Relaxed structures: K2NaLiTe2

In K2NaLiTe2, a fraction x of the Te atoms was replaced by Se. Every composition used one cell of 12 atoms with 4 of these sites, and the atoms and the lattice relaxed.

K2NaLiTe2 (P-4m2), relaxed in optB88-vdW (VASP):
{"group": "P-4m2", "cell": {"a": 4.925, "c": 7.984}, "sites": [["K", "2g", 0, 0.5, 0.6566], ["Li", "1b", 0.5, 0.5, 0], ["Na", "1a", 0, 0, 0], ["Te", "2g", 0, 0.5, 0.216]]}

K4Na2Li2Te3Se (Fmm2), relaxed in PBEsol (our DFT code):
{"group": "Fmm2", "cell": {"a": 9.659, "b": 9.665, "c": 15.669}, "sites": [["K", "4a", 0, 0, 0.0802], ["K", "4a", 0, 0, 0.5721], ["K", "8b", 0.25, 0.25, 0.4196], ["Li", "8d", 0.2411, 0, 0.2526], ["Na", "8c", 0, 0.2444, 0.2534], ["Se", "4a", 0, 0, 0.3514], ["Te", "4a", 0, 0, 0.8602], ["Te", "8b", 0.25, 0.25, 0.1424]]}

K4Na2Li2Te3Se (Fmm2), relaxed in optB88-vdW (VASP):
{"group": "Fmm2", "cell": {"a": 9.717, "b": 9.721, "c": 15.707}, "sites": [["K", "4a", 0, 0, 0.0801], ["K", "4a", 0, 0, 0.5706], ["K", "8b", 0.25, 0.25, 0.4199], ["Li", "8d", 0.2416, 0, 0.2527], ["Na", "8c", 0, 0.2444, 0.2535], ["Se", "4a", 0, 0, 0.352], ["Te", "4a", 0, 0, 0.8605], ["Te", "8b", 0.25, 0.25, 0.1423]]}

K2NaLiTeSe (I212121), relaxed in PBEsol (our DFT code):
{"group": "I2_12_12_1", "cell": {"a": 6.713, "b": 6.771, "c": 15.391}, "sites": [["K", "4c", 0, 0.25, 0.1675], ["K", "4c", 0, 0.25, 0.6765], ["Li", "4b", 0.25, 0.0153, 0], ["Na", "4b", 0.25, 0.4894, 0], ["Se", "4c", 0, 0.25, 0.8988], ["Te", "4c", 0, 0.25, 0.3899]]}

K2NaLiTeSe (I212121), relaxed in optB88-vdW (VASP):
{"group": "I2_12_12_1", "cell": {"a": 6.75, "b": 6.807, "c": 15.434}, "sites": [["K", "4c", 0, 0.25, 0.1676], ["K", "4c", 0, 0.25, 0.6775], ["Li", "4b", 0.25, 0.0147, 0], ["Na", "4b", 0.25, 0.4895, 0], ["Se", "4c", 0, 0.25, 0.8984], ["Te", "4c", 0, 0.25, 0.3897]]}

K4Na2Li2TeSe3 (Fmm2), relaxed in PBEsol (our DFT code):
{"group": "Fmm2", "cell": {"a": 9.349, "b": 9.379, "c": 15.164}, "sites": [["K", "4a", 0, 0, 0.0839], ["K", "4a", 0, 0, 0.5762], ["K", "8b", 0.25, 0.25, 0.4255], ["Li", "8d", 0.2432, 0, 0.2481], ["Na", "8c", 0, 0.2447, 0.2463], ["Se", "4a", 0, 0, 0.3514], ["Se", "8b", 0.25, 0.25, 0.1445], ["Te", "4a", 0, 0, 0.8596]]}

K4Na2Li2TeSe3 (Fmm2), relaxed in optB88-vdW (VASP):
{"group": "Fmm2", "cell": {"a": 9.403, "b": 9.429, "c": 15.206}, "sites": [["K", "4a", 0, 0, 0.0839], ["K", "4a", 0, 0, 0.5752], ["K", "8b", 0.25, 0.25, 0.426], ["Li", "8d", 0.2434, 0, 0.248], ["Na", "8c", 0, 0.2447, 0.2463], ["Se", "4a", 0, 0, 0.3517], ["Se", "8b", 0.25, 0.25, 0.1444], ["Te", "4a", 0, 0, 0.8597]]}

K2NaLiSe2 (P-4m2), relaxed in r2SCAN (our DFT code):
{"group": "P-4m2", "cell": {"a": 4.64, "c": 7.474}, "sites": [["K", "2g", 0, 0.5, 0.6547], ["Li", "1b", 0.5, 0.5, 0], ["Na", "1a", 0, 0, 0], ["Se", "2g", 0, 0.5, 0.2086]]}

K2NaLiSe2 (P-4m2), relaxed in optB88-vdW (VASP):
{"group": "P-4m2", "cell": {"a": 4.623, "c": 7.478}, "sites": [["K", "2g", 0, 0.5, 0.653], ["Li", "1b", 0.5, 0.5, 0], ["Na", "1a", 0, 0, 0], ["Se", "2g", 0, 0.5, 0.2108]]}
